Relaxed structures: Sr2CrTaO6

One point defect at a time was put into Sr2CrTaO6: O vacancy (6-fold site); O vacancy (4-fold site); Sr vacancy. The perfect cell has 30 atoms. Its lattice was held, and the atoms relaxed.

A neutral O vacancy (6-fold site) in Sr2CrTaO6 (I4/m), 30-atom cell, spin-polarized, not the ground state, relaxed in r2SCAN:
29
Lattice="-5.5622 0 0 0 -5.5622 0 -2.7811 -2.7811 11.8775" pbc="T T T"
O -1.527 -4.304 0.045
O -4.304 -4.036 0.045
Ta -2.781 -2.781 0.022
O -1.258 -1.527 0.045
O -4.036 -1.258 0.045
Cr -5.562 -5.562 0.112
Sr -2.781 -5.562 1.962
Sr -5.562 -2.781 1.962
O -2.781 -2.781 1.989
O -4.076 -4.289 3.901
O -1.273 -4.076 3.901
Cr -2.781 -2.781 3.928
O -4.289 -1.486 3.901
O -1.486 -1.273 3.901
Ta -5.562 -5.562 3.988
O -5.562 -5.562 5.935
O -2.781 -2.781 5.902
Sr -2.781 -5.562 5.958
Sr -5.562 -2.781 5.958
O -6.785 -7.116 7.893
O -4.008 -6.785 7.893
Cr -5.562 -5.562 7.931
O -7.116 -4.339 7.893
O -4.339 -4.008 7.893
Ta -2.781 -2.781 7.927
O -5.562 -5.562 9.907
Sr -2.781 -5.562 9.935
Sr -5.562 -2.781 9.935
O -2.781 -2.781 9.853

A neutral O vacancy (6-fold site) in Sr2CrTaO6 (I4/m), 30-atom cell, spin-polarized, not the ground state, relaxed in PBEsol:
29
Lattice="-5.528 0 0 0 -5.528 0 -2.764 -2.764 11.8164" pbc="T T T"
O -1.511 -4.291 0.047
O -4.291 -4.017 0.047
Ta -2.764 -2.764 0.022
O -1.237 -1.511 0.047
O -4.017 -1.237 0.047
Cr -5.528 -5.528 0.101
Sr -2.764 -5.528 1.958
Sr -5.528 -2.764 1.958
O -2.764 -2.764 1.985
O -4.047 -4.251 3.879
O -1.277 -4.047 3.879
Cr -2.764 -2.764 3.906
O -4.251 -1.481 3.879
O -1.481 -1.277 3.879
Ta -5.528 -5.528 3.967
O -5.528 -5.528 5.907
Sr -2.764 -5.528 5.919
Sr -5.528 -2.764 5.919
O -2.764 -2.764 5.869
O -6.725 -7.079 7.854
O -3.977 -6.725 7.854
Cr -5.528 -5.528 7.89
O -7.079 -4.331 7.854
O -4.331 -3.977 7.854
Ta -2.764 -2.764 7.884
O -5.528 -5.528 9.846
O -2.764 -2.764 9.823
Sr -2.764 -5.528 9.882
Sr -5.528 -2.764 9.882

A neutral O vacancy (4-fold site) in Sr2CrTaO6 (I4/m), 30-atom cell, spin-polarized, not the ground state, relaxed in r2SCAN:
29
Lattice="-5.5622 0 0 0 -5.5622 0 -2.7811 -2.7811 11.8775" pbc="T T T"
Cr -5.487 -5.478 0
O -1.554 -4.319 0
Ta -2.751 -2.76 0
O -1.261 -1.582 0
O -4.037 -1.282 0
Sr -2.767 -5.552 1.991
O -5.51 -5.507 1.99
O -2.862 -2.854 1.966
Sr -5.562 -2.756 2.001
O -1.529 -1.257 3.917
Ta -5.556 -5.557 3.956
O -4.024 -4.319 4.004
O -1.254 -4.032 3.958
Cr -2.791 -2.792 3.962
O -4.317 -1.538 3.963
O -5.568 -5.56 5.942
Sr -2.775 -5.572 5.939
Sr -5.556 -2.79 5.939
O -2.787 -2.779 5.936
O -6.805 -7.101 7.873
O -4.035 -6.813 7.92
Cr -5.572 -5.573 7.916
O -7.099 -4.319 7.915
Ta -2.775 -2.776 7.921
O -4.31 -4.038 7.96
O -5.643 -5.635 9.912
Sr -2.781 -5.537 9.876
Sr -5.548 -2.771 9.886
O -2.729 -2.726 9.888

A neutral O vacancy (4-fold site) in Sr2CrTaO6 (I4/m), 30-atom cell, spin-polarized, not the ground state, relaxed in PBEsol:
29
Lattice="-5.528 0 0 0 -5.528 0 -2.764 -2.764 11.8164" pbc="T T T"
Cr -5.454 -5.451 0
O -1.52 -4.289 0
Ta -2.732 -2.74 0
O -1.241 -1.557 0
O -4.016 -1.257 0
O -5.468 -5.468 1.962
Sr -2.752 -5.513 1.988
O -2.851 -2.842 1.96
Sr -5.532 -2.743 1.999
Ta -5.523 -5.526 3.936
O -1.246 -3.994 3.932
Cr -2.776 -2.777 3.94
O -4.294 -1.546 3.94
O -1.537 -1.249 3.891
O -3.985 -4.296 3.984
O -5.534 -5.526 5.919
Sr -2.759 -5.542 5.908
Sr -5.523 -2.778 5.908
O -2.77 -2.762 5.897
O -6.749 -7.06 7.832
O -4.01 -6.758 7.884
Cr -5.54 -5.54 7.877
O -7.058 -4.31 7.876
O -4.301 -4.013 7.925
Ta -2.759 -2.762 7.88
Sr -2.768 -5.507 9.817
Sr -5.516 -2.749 9.828
O -5.615 -5.606 9.856
O -2.704 -2.704 9.855

A neutral Sr vacancy in Sr2CrTaO6 (I4/m), 30-atom cell, spin-polarized, not the ground state, relaxed in r2SCAN:
{"group": "I-4", "cell": {"a": 5.562, "c": 23.755}, "sites": [["Cr", "2a", 0, 0, 0], ["Cr", "4e", 0, 0, 0.3337], ["O", "4e", 0, 0, 0.0798], ["O", "4e", 0, 0, 0.2509], ["O", "4e", 0, 0, 0.4168], ["O", "8g", 0.2301, 0.2669, 0.0003], ["O", "8g", 0.2426, 0.2546, 0.6632], ["O", "8g", 0.2433, 0.7461, 0.6632], ["Sr", "2d", 0, 0.5, 0.75], ["Sr", "4f", 0, 0.5, 0.0879], ["Sr", "4f", 0, 0.5, 0.5846], ["Ta", "2b", 0, 0, 0.5], ["Ta", "4e", 0, 0, 0.1716]]}

A neutral Sr vacancy in Sr2CrTaO6 (I4/m), 30-atom cell, spin-polarized, not the ground state, relaxed in PBEsol:
{"group": "I-4", "cell": {"a": 5.528, "c": 23.633}, "sites": [["Cr", "2a", 0, 0, 0], ["Cr", "4e", 0, 0, 0.3323], ["O", "4e", 0, 0, 0.0819], ["O", "4e", 0, 0, 0.2516], ["O", "4e", 0, 0, 0.4161], ["O", "8g", 0.2249, 0.2699, 0.0004], ["O", "8g", 0.2382, 0.2548, 0.6643], ["O", "8g", 0.244, 0.751, 0.6642], ["Sr", "2d", 0, 0.5, 0.75], ["Sr", "4f", 0, 0.5, 0.0884], ["Sr", "4f", 0, 0.5, 0.5852], ["Ta", "2b", 0, 0, 0.5], ["Ta", "4e", 0, 0, 0.1705]]}
